Relaxed structures: NbSn3S5Se3

Hydrostatic pressure was applied to NbSn3S5Se3. The atoms and the lattice relaxed at each pressure.

NbSn3S5Se3 (Cm), at 0.5 GPa, relaxed in r2SCAN (VASP):
{"group": "Cm", "cell": {"a": 12.862, "b": 7.556, "c": 7.372, "beta": 124.96}, "sites": [["Nb", "2a", 0.1439, 0.5, 0.4076], ["S", "2a", 0.3699, 0.5, 0.1223], ["S", "4b", 0.1211, 0.2703, 0.6124], ["S", "4b", 0.1274, 0.2682, 0.1434], ["Se", "2a", 0.3649, 0, 0.6201], ["Se", "2a", 0.3808, 0, 0.1079], ["Se", "2a", 0.3821, 0.5, 0.6379], ["Sn", "2a", 0.1211, 0.5, 0.8798], ["Sn", "4b", 0.3701, 0.2456, 0.3564]]}

NbSn3S5Se3 (Cm), at 0.5 GPa, relaxed in PBEsol (GPAW):
{"group": "Cm", "cell": {"a": 12.706, "b": 7.473, "c": 7.277, "beta": 124.91}, "sites": [["Nb", "2a", 0.3525, 0, 0.1164], ["S", "2a", 0.1294, 0, 0.3775], ["S", "4b", 0.3752, 0.2345, 0.8947], ["S", "4b", 0.3775, 0.2322, 0.3685], ["Se", "2a", 0.1143, 0, 0.8739], ["Se", "2a", 0.1176, 0.5, 0.3364], ["Se", "2a", 0.1394, 0.5, 0.8997], ["Sn", "2a", 0.3806, 0, 0.6399], ["Sn", "4b", 0.1305, 0.2557, 0.6149]]}

NbSn3S5Se3 (Cm), at 1 GPa, relaxed in r2SCAN (VASP):
{"group": "Cm", "cell": {"a": 12.806, "b": 7.525, "c": 7.35, "beta": 124.98}, "sites": [["Nb", "2a", 0.3567, 0, 0.1198], ["S", "2a", 0.1296, 0, 0.381], ["S", "4b", 0.3732, 0.2329, 0.8889], ["S", "4b", 0.3782, 0.231, 0.3696], ["Se", "2a", 0.1173, 0, 0.8742], ["Se", "2a", 0.1199, 0.5, 0.3463], ["Se", "2a", 0.1357, 0.5, 0.892], ["Sn", "2a", 0.3788, 0, 0.6372], ["Sn", "4b", 0.1296, 0.2542, 0.6163]]}

NbSn3S5Se3 (Cm), at 1 GPa, relaxed in PBEsol (GPAW):
{"group": "Cm", "cell": {"a": 12.645, "b": 7.438, "c": 7.255, "beta": 124.94}, "sites": [["Nb", "2a", 0.3521, 0, 0.115], ["S", "2a", 0.1285, 0, 0.3761], ["S", "4b", 0.376, 0.2357, 0.8955], ["S", "4b", 0.3768, 0.2333, 0.368], ["Se", "2a", 0.1131, 0, 0.8743], ["Se", "2a", 0.1187, 0.5, 0.3366], ["Se", "2a", 0.1406, 0.5, 0.9018], ["Sn", "2a", 0.3808, 0, 0.6397], ["Sn", "4b", 0.1303, 0.2559, 0.6147]]}

NbSn3S5Se3 (Cm), at 2 GPa, relaxed in r2SCAN (VASP):
{"group": "Cm", "cell": {"a": 12.705, "b": 7.464, "c": 7.309, "beta": 125.02}, "sites": [["Nb", "2a", 0.3572, 0, 0.119], ["S", "2a", 0.1281, 0, 0.3784], ["S", "4b", 0.3743, 0.2349, 0.8896], ["S", "4b", 0.3771, 0.2331, 0.3688], ["Se", "2a", 0.1159, 0, 0.8751], ["Se", "2a", 0.1215, 0.5, 0.3465], ["Se", "2a", 0.1371, 0.5, 0.8951], ["Sn", "2a", 0.3789, 0, 0.6365], ["Sn", "4b", 0.1291, 0.2541, 0.6163]]}

NbSn3S5Se3 (Cm), at 2 GPa, relaxed in PBEsol (GPAW):
{"group": "Cm", "cell": {"a": 12.536, "b": 7.373, "c": 7.215, "beta": 125.01}, "sites": [["Nb", "2a", 0.3524, 0, 0.1137], ["S", "2a", 0.1268, 0, 0.3731], ["S", "4b", 0.3754, 0.2357, 0.3667], ["S", "4b", 0.3776, 0.238, 0.8966], ["Se", "2a", 0.1114, 0, 0.8754], ["Se", "2a", 0.1208, 0.5, 0.3373], ["Se", "2a", 0.1422, 0.5, 0.9055], ["Sn", "2a", 0.3807, 0, 0.6389], ["Sn", "4b", 0.1298, 0.2558, 0.6148]]}
